Crystal record: Rb2AgMn3F12 (R-3m)

The starting structure is that of Cs2LiV3F12 (R-3m), with V replaced by Mn, Li replaced by Ag, and Cs replaced by Rb.

Method
VASP relaxed the atoms and the lattice in PBE+U, with PBE PAW potentials (F, Mn_pv, Rb_sv, Ag), a 520 eV cutoff, Gaussian smearing of 0.05 eV, U = 3.9 eV on Mn d and 4×4×4 k-points along the computed cell's own vectors. r2SCAN was run once at that geometry, with no U, from the same starting spins. The spins are collinear and spin–orbit coupling is left out, so no moment has an orbital part. An atom's moment is the part within a sphere round it, so the atoms' moments needn't add up to the cell's. In a test, such moments on V to Ni lay typically 0.2 to 0.4 μB from measured ordered moments. In a test, a search of spin orders like the one below ended with antiparallel spins for three in four known antiferromagnets, and with parallel ones for seven in eight ferromagnets.

Computing times, on virtual CPUs of a shared Intel Xeon server
Method | k-points | Work | Runs | Total CPU time
PBE+U (VASP) | 4×4×4 | 1 cell of 18 atoms, relaxed | 3 | 88 min
r2SCAN (VASP) | 4×4×4 | 1 cell of 18 atoms, fixed geometry | 1 | 62 min
A total includes any relaxation, mostly from another method's geometry, and further runs for band edges, spin states, other properties or references, whose cells and meshes can differ.

A machine-learned potential finds that the relaxed structure, once disturbed, distorts and gains about 7 meV per atom or more. The PBE+U formation energy is against the pure elements, each relaxed by the same method but with no U on Mn. It includes the fitted corrections of Wang et al. (2021) that the Materials Project uses: −0.462 eV for each F and −1.668 eV for each Mn. In a test on known compounds, such values lay typically 0.05 eV per atom from measured enthalpies, and over 0.18 in one case of ten. It doesn't show whether the crystal is stable against other compounds.

Results
Property | Method and value
Net spin moment of the 18-atom cell | PBE+U gives 12.00 μB, r2SCAN gives 12.00 μB
Formation energy | PBE+U gives −2.726 eV/atom
Volume | PBE+U gives 16.53 Å³ per atom

In PBE+U the state given has parallel spins, and a gap at the computed k-points. Its spins started with sizes of 5 μB on Mn. The crystal was first relaxed from a start with parallel spins, and one other pattern of signs was then tried at that geometry. The first state is the one given. The other had antiparallel spins that don't cancel, with a net moment of 4.00 μB for this cell, and lay within 1 meV per atom of Mn of it, above or below. So small a difference leaves the true order open. The relaxation kept the symmetry of the atoms and their starting spins. Any distortions of under 0.02 Å were then averaged out.

Structure
The crystal is trigonal, R-3m (No. 166, hexagonal axes), with a = 7.695 Å, c = 17.404 Å. These and the sites are of the conventional cell, and the computed one has 18 atoms.

Element | Site | Position | Spin moment in PBE+U (μB) | Spin moment in r2SCAN (μB)
F | 18h | 0.1299, 0.2598, 0.1613 | 0.04 | 0.05
F | 18h | 0.3474, 0.1737, 0.0604 | −0.02 | 0.00
Mn | 9d | 0, 1/2, 1/2 | 3.86 | 3.78
Rb | 6c | 0, 0, 0.3843 | 0.00 | 0.00
Ag | 3a | 0, 0, 0 | −0.01 | −0.01